Relaxed structures: ZrMoN2

In ZrMoN2, every Zr atom was replaced by Ti or Hf. Each began in the structure of ZrMoN2, and the atoms and the lattice relaxed within its symmetry.

TiMoN2 (P-3m1), held on the lattice of ZrMoN2, relaxed in PBEsol (VASP):
{"group": "P-3m1", "cell": {"a": 2.938, "c": 5.808}, "sites": [["Mo", "1b", 0, 0, 0.5], ["N", "2d", "1/3", "2/3", 0.7551], ["Ti", "1a", 0, 0, 0]]}
